Relaxed structures: Al2B3N5

The amount of In in Al2B3N5 was varied, by putting it in place of one B atom (site 2 of 2) in cells of 50 and 20 atoms. In each cell the atoms and the lattice relaxed.

In substituting for B (site 2 of 2) in Al2B3N5 (I-4m2), 6.67% In, relaxed in HSE06 (VASP):
50
Lattice="-5.5401 2.7777 0 -2.7693 -5.5541 0 -1.3854 4.1659 10.1325" pbc="T T T"
B -5.539 -2.777 0.032
B -8.248 -2.776 0.052
B -2.831 -2.778 0.052
B -5.499 0.002 0.066
B -2.81 -0.002 0.066
N -4.174 -2.806 0.924
N -6.905 -2.748 0.924
N -6.926 0.022 0.892
N -1.383 -0.021 0.892
N -4.155 0 0.962
B -4.164 -4.171 1.783
B -6.915 -1.382 1.783
B -4.152 -1.393 1.805
B -1.385 -1.388 1.768
B -4.157 1.394 1.805
N -8.31 -1.388 2.645
N -2.771 -1.399 2.638
N -5.538 1.4 2.638
N -5.548 -1.393 2.656
N -2.762 1.394 2.656
Al -2.794 -2.773 3.845
Al -5.567 0.009 3.825
Al -2.743 -0.008 3.825
Al -5.516 2.774 3.845
Al -5.54 -2.777 3.875
N -4.155 0 4.947
N -6.956 0.046 5.017
N -6.893 2.733 5.017
N -4.162 -2.792 5.084
N -4.148 2.793 5.084
Al -6.964 -1.316 6.212
Al -4.09 -1.329 6.196
Al -4.22 1.329 6.196
Al -6.886 4.095 6.212
Al -6.925 1.389 6.288
N -5.523 -0.97 7.25
N -2.786 0.971 7.25
N -8.314 1.27 7.519
N -5.536 1.508 7.519
N -5.54 4.166 7.514
B -5.521 0.119 8.349
B -8.328 2.66 8.349
In -2.77 2.777 8.262
B -5.628 2.81 8.414
B -5.453 5.522 8.414
N -6.879 0.005 9.274
N -4.155 0 9.259
N -6.971 2.774 9.274
N -4.412 2.79 9.414
N -6.668 5.542 9.414

In substituting for B (site 2 of 2) in Al2B3N5 (I-4m2), 6.67% In, relaxed in PBEsol (VASP):
50
Lattice="-5.5498 2.784 0 -2.7743 -5.5667 0 -1.3877 4.1753 10.1698" pbc="T T T"
B -5.549 -2.783 0.034
B -8.267 -2.782 0.052
B -2.831 -2.784 0.052
B -5.513 0.001 0.065
B -2.811 0 0.065
N -6.918 -2.755 0.925
N -4.181 -2.811 0.925
N -6.939 0.021 0.893
N -1.385 -0.021 0.893
N -4.162 0 0.962
B -4.171 -4.18 1.787
B -6.928 -1.386 1.787
B -4.159 -1.396 1.809
B -1.387 -1.392 1.773
B -4.165 1.397 1.809
N -8.324 -1.391 2.647
N -2.776 -1.402 2.639
N -5.549 1.403 2.639
N -5.558 -1.397 2.657
N -2.766 1.397 2.657
Al -5.578 0.009 3.836
Al -2.746 -0.008 3.836
Al -5.549 -2.783 3.886
Al -2.8 -2.779 3.857
Al -5.524 2.78 3.857
N -6.97 0.047 5.036
N -4.162 0 4.963
N -6.904 2.738 5.036
N -4.17 -2.798 5.104
N -4.154 2.799 5.104
Al -6.977 -1.32 6.238
Al -4.094 -1.331 6.222
Al -4.231 1.332 6.222
Al -6.897 4.105 6.238
Al -6.937 1.392 6.316
N -5.532 -0.956 7.28
N -2.792 0.956 7.28
N -8.329 1.268 7.557
N -5.545 1.516 7.557
N -5.55 4.176 7.552
In -2.775 2.784 8.28
B -5.531 0.123 8.388
B -8.343 2.662 8.388
B -5.637 2.819 8.448
B -5.462 5.532 8.448
N -6.891 0.005 9.312
N -4.162 0 9.298
N -6.984 2.78 9.312
N -4.417 2.798 9.45
N -6.683 5.554 9.45

In substituting for B (site 2 of 2) in Al2B3N5 (I-4m2), 6.67% In, relaxed in r2SCAN (VASP):
50
Lattice="-5.5637 2.7894 0 -2.7813 -5.5777 0 -1.3912 4.1835 10.1499" pbc="T T T"
B -5.563 -2.788 0.032
B -8.281 -2.788 0.051
B -2.846 -2.789 0.051
B -5.521 0.005 0.066
B -2.824 -0.004 0.066
N -6.934 -2.758 0.928
N -4.192 -2.819 0.928
N -6.955 0.023 0.897
N -1.39 -0.023 0.897
N -4.173 0 0.967
B -4.183 -4.188 1.793
B -6.944 -1.389 1.793
B -4.17 -1.398 1.817
B -1.391 -1.394 1.777
B -4.175 1.399 1.817
N -8.345 -1.394 2.661
N -5.572 -1.399 2.671
N -2.785 -1.405 2.654
N -5.561 1.406 2.654
N -2.773 1.4 2.671
Al -5.59 0.009 3.837
Al -2.756 -0.008 3.837
Al -5.563 -2.788 3.886
Al -2.805 -2.786 3.857
Al -5.54 2.786 3.857
N -6.985 0.044 5.025
N -4.173 0 4.958
N -6.924 2.746 5.025
N -4.18 -2.804 5.092
N -4.165 2.805 5.092
Al -6.993 -1.323 6.218
Al -4.11 -1.336 6.203
Al -4.235 1.337 6.203
Al -6.916 4.113 6.218
Al -6.954 1.395 6.29
N -5.548 -0.978 7.255
N -2.798 0.978 7.255
N -8.349 1.278 7.518
N -5.56 1.512 7.518
N -5.564 4.184 7.515
In -2.782 2.789 8.275
B -5.545 0.115 8.354
B -8.363 2.675 8.354
B -5.652 2.819 8.421
B -5.476 5.548 8.421
N -6.91 0.005 9.285
N -4.173 0 9.271
N -6.999 2.785 9.285
N -4.434 2.802 9.428
N -6.694 5.566 9.428

In substituting for B (site 2 of 2) in Al2B3N5 (I-4m2), 16.7% In, relaxed in HSE06 (VASP):
20
Lattice="2.8447 2.8677 0 2.8447 -2.8677 0 -1.4224 -1.4339 -10.2277" pbc="T T T"
B 1.422 -1.434 -10.091
B 1.422 1.434 -10.091
N 2.847 -1.495 -9.24
N -0.002 -1.373 -9.24
B 0 0 -8.388
B 2.845 0 -8.377
N 1.405 -2.86 -7.539
N 1.44 -0.008 -7.539
Al 1.422 -1.434 -6.35
Al 1.422 1.434 -6.392
N 2.877 -1.437 -5.207
N 2.812 1.437 -5.207
Al 0 0 -4.038
Al 2.845 0 -4.041
N 1.423 -0.282 -2.888
N 4.266 0.282 -2.888
B 1.422 -1.434 -1.77
In 1.422 1.434 -1.832
N 2.628 -1.433 -0.693
N 3.062 1.433 -0.693

In substituting for B (site 2 of 2) in Al2B3N5 (I-4m2), 16.7% In, relaxed in PBEsol (VASP):
20
Lattice="2.8494 2.8756 0 2.8493 -2.8756 0 -1.4247 -1.4378 -10.2529" pbc="T T T"
B 1.425 -1.438 -10.118
B 1.425 1.438 -10.118
N 2.852 -1.5 -9.267
N -0.003 -1.376 -9.267
B 0 0 -8.411
B 2.849 0 -8.401
N 1.407 -2.867 -7.566
N 1.442 -0.009 -7.566
Al 1.425 -1.438 -6.367
Al 1.425 1.438 -6.412
N 2.882 -1.441 -5.218
N 2.816 1.441 -5.218
Al 0 0 -4.043
Al 2.849 0 -4.046
N 1.425 -0.292 -2.887
N 4.273 0.292 -2.887
B 1.425 -1.438 -1.767
In 1.425 1.438 -1.841
N 2.631 -1.437 -0.691
N 3.067 1.437 -0.691

In substituting for B (site 2 of 2) in Al2B3N5 (I-4m2), 16.7% In, relaxed in r2SCAN (VASP):
20
Lattice="2.8569 2.8796 0 2.8569 -2.8796 0 -1.4285 -1.4398 -10.2448" pbc="T T T"
B 1.428 -1.44 -10.109
B 1.428 1.44 -10.109
N 2.859 -1.504 -9.254
N -0.002 -1.375 -9.254
B 0 0 -8.399
B 2.857 0 -8.378
N 1.408 -2.872 -7.54
N 1.448 -0.008 -7.54
Al 1.428 -1.44 -6.356
Al 1.428 1.44 -6.397
N 2.889 -1.443 -5.215
N 2.825 1.443 -5.215
Al 2.857 0 -4.052
Al 0 0 -4.049
N 1.429 -0.282 -2.904
N 4.285 0.282 -2.904
B 1.428 -1.44 -1.782
In 1.428 1.44 -1.84
N 2.638 -1.439 -0.698
N 3.076 1.439 -0.698

In substituting for B (site 2 of 2) in Al2B3N5 (I-4m2), 16.7% In, relaxed in SCAN (VASP):
20
Lattice="2.8523 2.8763 0 2.8522 -2.8763 0 -1.4261 -1.4382 -10.2336" pbc="T T T"
B 1.426 -1.438 -10.099
B 1.426 1.438 -10.099
N 2.855 -1.503 -9.244
N -0.003 -1.374 -9.244
B 0 0 -8.39
B 2.852 0 -8.368
N 1.406 -2.869 -7.531
N 1.446 -0.008 -7.531
Al 1.426 1.438 -6.389
Al 1.426 -1.438 -6.348
N 2.884 -1.441 -5.209
N 2.82 1.441 -5.209
Al 0 0 -4.044
Al 2.852 0 -4.047
N 1.426 -0.284 -2.901
N 4.278 0.284 -2.901
B 1.426 -1.438 -1.779
In 1.426 1.438 -1.843
N 2.633 -1.437 -0.698
N 3.071 1.437 -0.698
